Computed properties of Hf3TiRh4Si4 (Pm)

This crystal was modelled from TiRhSi (Pnma) by replacing 75% of the Ti by Hf in an ordered pattern.

Method
We optimised the atoms and lattice with plane-wave r2SCAN, keeping the symmetry. For comparison we relaxed it with the machine-learned potential PET-OMat-S.

Computing times, on virtual CPUs of a shared AMD EPYC server
Method | k-points | One run
r2SCAN | 5×8×4 | 2.8 min on 1 CPU
PET-OMat-S | n/a | under 1 s on 1 CPU
One run is the wall time to compute the 12-atom cell from scratch, at fixed geometry with those k-points, plus any analysis of its bands, orbitals and charges, which differs between methods.

The density of states is a broadened average over interpolated bands, and can be 20% or more from the value at the Fermi level itself.

Structure
The crystal is monoclinic (Pm). Its primitive cell in POSCAR format:
Hf3TiRh4Si4
1.0
6.4369 0 -0.0135
0 3.8766 0
-0.0156 0 7.3652
Si Ti Hf Rh
4 1 3 4
Direct
0.7715 0.25 0.3889
0.2358 0.75 0.6199
0.7167 0.75 0.8751
0.2743 0.25 0.1163
0.5211 0.25 0.6832
0.4802 0.75 0.3188
0.9767 0.75 0.185
0.0194 0.25 0.8124
0.6515 0.25 0.0633
0.3493 0.75 0.9343
0.8526 0.75 0.5681
0.1509 0.25 0.4347

Properties
Formation energy (eV/atom): r2SCAN gives −1.094, PET-OMat-S gives −1.051
Volume per atom (Å³): r2SCAN gives 15.32, PET-OMat-S gives 15.55
Bulk modulus (GPa): r2SCAN gives 202, PET-OMat-S gives 184
Density of states within 0.4 eV of E_F (states/eV per atom): r2SCAN gives 0.61
Shear modulus (GPa): r2SCAN gives 105, PET-OMat-S gives 85
Debye temperature from elasticity (K): r2SCAN gives 434, PET-OMat-S gives 390

It has no band gap in r2SCAN, and the states at the Fermi level are mainly Hf d and Rh d.

Stability
At 0 K, PBEsol in a DFT program finds no imaginary vibration at the zone centre. Its r2SCAN energy of mixing from TiRhSi and HfRhSi in the Pnma structure is +4 meV/atom.